InGa3C6N12 (R3)

InGa3C6N12 was modelled from Ga2C3N6 (R-3c) by replacing 25% of the Ga by In in an ordered pattern.

PBEsol: plane-wave DFT (our DFT code), gave the structure
HSE06@PBE: hybrid DFT (GPAW), at the PBEsol geometry

Computing times, on virtual CPUs of a shared Intel Xeon (Granite Rapids) server
Method | k-points | One run
PBEsol (our DFT code) | 4×4×4 | 1.7 min on 1 CPU
HSE06@PBE (GPAW) | 2×2×2 | not given
One run is the wall time to compute the 22-atom cell from scratch, at fixed geometry with those k-points, plus any analysis of its bands, orbitals and charges, which differs between methods.

The formation energy's elemental references include diamond-cubic C.

Trigonal, R3 (No. 146, hexagonal axes), with a = 5.718 Å, c = 28.117 Å
C 9b (0.3593, 0.3169, 0.0840), 9b (0.0021, 0.3176, 0.2491)
N 9b (0.6290, 0.0243, 0.0415), 9b (0.3321, 0.0610, 0.2069), 9b (0.0604, 0.3498, 0.2914), 9b (0.3342, 0.2649, 0.1267)
In 3a (0, 0, 0.3363)
Ga 3a (0, 0, 0.8362), 3a (0, 0, 0.6638), 3a (0, 0, 0.1647)

In has 6 N at 2.18 to 2.24 Å; Ga has 6 N at 2.02 to 2.12 Å.

Property | PBEsol | HSE06@PBE
Band gap (eV) | 1.91 | 3.06
Formation energy (eV/atom) | −0.017 | n/a
Volume per atom (Å³) | 12.06 | n/a
Mean static permittivity | 11.8 | n/a
Mean electronic permittivity | 4.50 | n/a

In PBEsol the gap is nearly direct; the valence edge is mainly N p; the conduction edge is mainly N p and C p.

At 0 K, PBEsol finds no imaginary vibration at the zone centre. Its PBEsol energy of mixing from Ga2C3N6 and In2C3N6 in the R-3c structure is +9 meV/atom.